Relaxed structures: VRh3Ga2

In VRh3Ga2, every V atom was replaced by Nb or Mo. Each began in the structure of VRh3Ga2, and the atoms and the lattice relaxed within its symmetry.

VRh3Ga2 (P4/mmm), relaxed in mBEEF (VASP):
{"group": "P4/mmm", "cell": {"a": 2.854, "c": 9.844}, "sites": [["Ga", "2g", 0, 0, 0.3349], ["Rh", "1d", 0.5, 0.5, 0.5], ["Rh", "2h", 0.5, 0.5, 0.1748], ["V", "1a", 0, 0, 0]]}

NbRh3Ga2 (P4/mmm), relaxed in PBEsol (our DFT code):
{"group": "P4/mmm", "cell": {"a": 2.897, "c": 10.026}, "sites": [["Ga", "2g", 0, 0, 0.3422], ["Nb", "1a", 0, 0, 0], ["Rh", "1d", 0.5, 0.5, 0.5], ["Rh", "2h", 0.5, 0.5, 0.1888]]}

NbRh3Ga2 (P4/mmm), relaxed in HSE06 (our DFT code):
{"group": "P4/mmm", "cell": {"a": 2.899, "c": 10.058}, "sites": [["Ga", "2g", 0, 0, 0.3417], ["Nb", "1a", 0, 0, 0], ["Rh", "1d", 0.5, 0.5, 0.5], ["Rh", "2h", 0.5, 0.5, 0.19]]}

NbRh3Ga2 (P4/mmm), relaxed in HSEsol (our DFT code):
{"group": "P4/mmm", "cell": {"a": 2.876, "c": 9.981}, "sites": [["Ga", "2g", 0, 0, 0.3419], ["Nb", "1a", 0, 0, 0], ["Rh", "1d", 0.5, 0.5, 0.5], ["Rh", "2h", 0.5, 0.5, 0.1905]]}

MoRh3Ga2 (P4/mmm), relaxed in PBEsol (our DFT code):
{"group": "P4/mmm", "cell": {"a": 2.84, "c": 10.175}, "sites": [["Ga", "2g", 0, 0, 0.3408], ["Mo", "1a", 0, 0, 0], ["Rh", "1d", 0.5, 0.5, 0.5], ["Rh", "2h", 0.5, 0.5, 0.1806]]}

MoRh3Ga2 (P4/mmm), relaxed in mBEEF (VASP):
{"group": "P4/mmm", "cell": {"a": 2.843, "c": 10.16}, "sites": [["Ga", "2g", 0, 0, 0.3406], ["Mo", "1a", 0, 0, 0], ["Rh", "1d", 0.5, 0.5, 0.5], ["Rh", "2h", 0.5, 0.5, 0.1817]]}

MoRh3Ga2 (P4/mmm), relaxed in HSE06 (our DFT code):
{"group": "P4/mmm", "cell": {"a": 2.856, "c": 10.063}, "sites": [["Ga", "2g", 0, 0, 0.3412], ["Mo", "1a", 0, 0, 0], ["Rh", "1d", 0.5, 0.5, 0.5], ["Rh", "2h", 0.5, 0.5, 0.1841]]}

MoRh3Ga2 (P4/mmm), relaxed in HSEsol (our DFT code):
{"group": "P4/mmm", "cell": {"a": 2.835, "c": 9.982}, "sites": [["Ga", "2g", 0, 0, 0.3414], ["Mo", "1a", 0, 0, 0], ["Rh", "1d", 0.5, 0.5, 0.5], ["Rh", "2h", 0.5, 0.5, 0.1845]]}

NbRh3Ga2 (P4/mmm), held on the lattice of VRh3Ga2, relaxed in r2SCAN (our DFT code):
{"group": "P4/mmm", "cell": {"a": 2.855, "c": 9.93}, "sites": [["Ga", "2g", 0, 0, 0.3427], ["Nb", "1a", 0, 0, 0], ["Rh", "1d", 0.5, 0.5, 0.5], ["Rh", "2h", 0.5, 0.5, 0.19]]}

NbRh3Ga2 (P4/mmm), held on the lattice of VRh3Ga2, relaxed in PBEsol (our DFT code):
{"group": "P4/mmm", "cell": {"a": 2.837, "c": 9.944}, "sites": [["Ga", "2g", 0, 0, 0.3424], ["Nb", "1a", 0, 0, 0], ["Rh", "1d", 0.5, 0.5, 0.5], ["Rh", "2h", 0.5, 0.5, 0.1886]]}

NbRh3Ga2 (P4/mmm), held on the lattice of VRh3Ga2, relaxed in mBEEF (VASP):
{"group": "P4/mmm", "cell": {"a": 2.854, "c": 9.844}, "sites": [["Ga", "2g", 0, 0, 0.3424], ["Nb", "1a", 0, 0, 0], ["Rh", "1d", 0.5, 0.5, 0.5], ["Rh", "2h", 0.5, 0.5, 0.1901]]}

NbRh3Ga2 (P4/mmm), held on the lattice of VRh3Ga2, relaxed in HSE06 (our DFT code):
{"group": "P4/mmm", "cell": {"a": 2.842, "c": 9.934}, "sites": [["Ga", "2g", 0, 0, 0.3421], ["Nb", "1a", 0, 0, 0], ["Rh", "1d", 0.5, 0.5, 0.5], ["Rh", "2h", 0.5, 0.5, 0.19]]}

NbRh3Ga2 (P4/mmm), held on the lattice of VRh3Ga2, relaxed in HSEsol (our DFT code):
{"group": "P4/mmm", "cell": {"a": 2.819, "c": 9.858}, "sites": [["Ga", "2g", 0, 0, 0.3422], ["Nb", "1a", 0, 0, 0], ["Rh", "1d", 0.5, 0.5, 0.5], ["Rh", "2h", 0.5, 0.5, 0.1903]]}
